Relaxed structures: Zr6AuSn2

One point defect at a time was put into Zr6AuSn2: Au-on-Zr antisite (13-fold site); Au-on-Sn antisite; Sn interstitial. The perfect cell has 27 atoms. Its lattice was held, and the atoms relaxed.

A neutral Au-on-Zr antisite (13-fold site) in Zr6AuSn2 (P31m), 27-atom cell, relaxed in r2SCAN:
27
Lattice="-3.9672 -6.8715 3.706 7.9345 0 3.706 -3.9672 6.8715 3.706" pbc="T T T"
Au -0.048 0.083 0.093
Zr -1.071 -1.809 1.812
Zr 2.102 0.023 1.812
Zr -1.056 1.829 1.954
Zr 1.621 -2.808 3.636
Au 0.021 -0.036 3.615
Zr -2.339 -4.098 3.698
Zr 4.718 -0.024 3.698
Zr -3.22 -0.152 3.758
Zr 1.742 2.713 3.758
Au -2.565 4.442 3.816
Zr -1.02 1.766 5.442
Sn -4.004 2.278 5.435
Sn 0.03 4.606 5.435
Sn 0.05 -4.565 5.548
Sn 3.928 -2.326 5.548
Zr -0.973 -1.764 5.523
Zr 2.014 -0.04 5.523
Zr 2.954 -5.116 5.583
Zr -5.914 -0.038 5.64
Zr 2.99 5.103 5.64
Sn -3.922 -2.333 5.669
Sn 3.981 2.23 5.669
Zr -3.072 0.109 7.334
Zr 1.442 2.715 7.334
Au 0.003 -0.005 7.42
Zr 1.609 -2.786 7.464

A neutral Au-on-Zr antisite (13-fold site) in Zr6AuSn2 (P31m), 27-atom cell, relaxed in PBEsol:
27
Lattice="-3.9329 -6.8119 3.6546 7.8657 0 3.6546 -3.9329 6.8119 3.6546" pbc="T T T"
Au -0.042 0.073 0.101
Zr -1.075 -1.812 1.789
Zr 2.107 0.025 1.789
Zr -1.057 1.83 1.927
Zr 1.602 -2.775 3.568
Au 0.021 -0.037 3.558
Zr -2.323 -4.063 3.652
Zr -3.184 -0.151 3.698
Zr 4.681 -0.02 3.652
Zr 1.723 2.682 3.698
Au -2.533 4.387 3.743
Zr -0.97 -1.756 5.446
Zr 2.006 -0.038 5.446
Zr -1.016 1.76 5.36
Sn -3.967 2.255 5.356
Sn 0.031 4.563 5.356
Zr 2.923 -5.063 5.514
Sn 0.052 -4.519 5.469
Sn 3.887 -2.305 5.469
Sn -3.889 -2.305 5.598
Zr -5.849 -0.038 5.564
Sn 3.941 2.216 5.598
Zr 2.957 5.046 5.564
Zr -3.039 0.111 7.237
Zr 1.423 2.688 7.237
Au 0.001 -0.002 7.319
Zr 1.589 -2.753 7.377

A neutral Au-on-Sn antisite in Zr6AuSn2 (P31m), 27-atom cell, relaxed in r2SCAN:
{"group": "R3", "cell": {"a": 13.743, "c": 11.118}, "sites": [["Au", "3a", 0, 0, 0.1669], ["Au", "9b", 0.0015, 0.3341, 0.0001], ["Sn", "3a", 0, 0, 0.4985], ["Sn", "3a", 0, 0, 0.8345], ["Sn", "9b", 0, 0.6671, 0.4999], ["Zr", "9b", 0.0838, 0.2411, 0.1668], ["Zr", "9b", 0.0856, 0.2472, 0.5004], ["Zr", "9b", 0.0858, 0.2471, 0.833], ["Zr", "9b", 0.1985, 0.1334, 0.0011], ["Zr", "9b", 0.1986, 0.732, 0.334], ["Zr", "9b", 0.1991, 0.7316, 0.9981]]}

A neutral Au-on-Sn antisite in Zr6AuSn2 (P31m), 27-atom cell, relaxed in PBEsol:
{"group": "R3", "cell": {"a": 13.624, "c": 10.964}, "sites": [["Au", "3a", 0, 0, 0.4991], ["Au", "9b", 0.0016, 0.3342, 0.3335], ["Sn", "3a", 0, 0, 0.1666], ["Sn", "3a", 0, 0, 0.8337], ["Sn", "9b", 0.0001, 0.666, 0.1665], ["Zr", "9b", 0.0839, 0.2394, 0.5002], ["Zr", "9b", 0.0864, 0.2466, 0.8337], ["Zr", "9b", 0.0865, 0.2467, 0.1665], ["Zr", "9b", 0.1985, 0.1336, 0.6658], ["Zr", "9b", 0.1986, 0.7326, 0.6678], ["Zr", "9b", 0.1986, 0.1332, 0.3329]]}

A neutral Sn interstitial in Zr6AuSn2 (P31m), 27-atom cell, relaxed in r2SCAN:
28
Lattice="-3.9672 -6.8715 3.706 7.9345 0 3.706 -3.9672 6.8715 3.706" pbc="T T T"
Au -0.331 0 0.385
Zr -1.167 -2.08 1.831
Zr 2.092 0 1.832
Zr -1.167 2.08 1.831
Au -0.125 0 3.338
Zr -2.796 0 3.545
Zr 1.55 -2.851 3.634
Zr 1.55 2.851 3.634
Zr 4.624 0 3.694
Zr -2.466 -4.06 3.777
Zr -2.466 4.06 3.777
Zr 1.77 0 5.096
Zr -1.053 -1.787 5.402
Zr -1.053 1.787 5.402
Sn -0.045 -4.567 5.548
Sn 3.831 -2.275 5.539
Sn 3.831 2.275 5.539
Sn -0.045 4.567 5.548
Sn -4.03 -2.109 5.557
Sn -4.03 2.109 5.557
Zr 2.854 -5.079 5.745
Zr 2.854 5.079 5.745
Zr -6.283 0 6.121
Zr 1.404 -2.682 7.4
Sn -0.172 0 7.436
Zr 1.404 2.682 7.4
Zr -3.19 0 7.459
Au 2.654 0 7.502

A neutral Sn interstitial in Zr6AuSn2 (P31m), 27-atom cell, relaxed in PBEsol:
28
Lattice="-3.9329 -6.8119 3.6546 7.8657 0 3.6546 -3.9329 6.8119 3.6546" pbc="T T T"
Au -0.354 0 0.405
Zr -1.169 -2.095 1.809
Zr 2.093 0 1.793
Zr -1.169 2.095 1.809
Au -0.118 0 3.272
Zr -2.751 0 3.477
Zr 1.537 -2.827 3.574
Zr 4.58 0 3.635
Zr 1.537 2.827 3.574
Zr -2.454 -4.027 3.732
Zr -2.454 4.027 3.732
Zr 1.767 0 5.011
Zr -1.041 -1.774 5.323
Zr -1.041 1.774 5.323
Sn -0.042 -4.524 5.467
Sn 3.787 -2.254 5.465
Sn -3.994 -2.072 5.48
Sn -3.994 2.072 5.48
Sn 3.787 2.254 5.465
Sn -0.042 4.524 5.467
Zr 2.828 -5.034 5.671
Zr 2.828 5.034 5.671
Zr -6.232 0 6.061
Zr 1.383 -2.653 7.298
Sn -0.158 0 7.333
Zr 1.383 2.653 7.298
Zr -3.138 0 7.364
Au 2.642 0 7.406
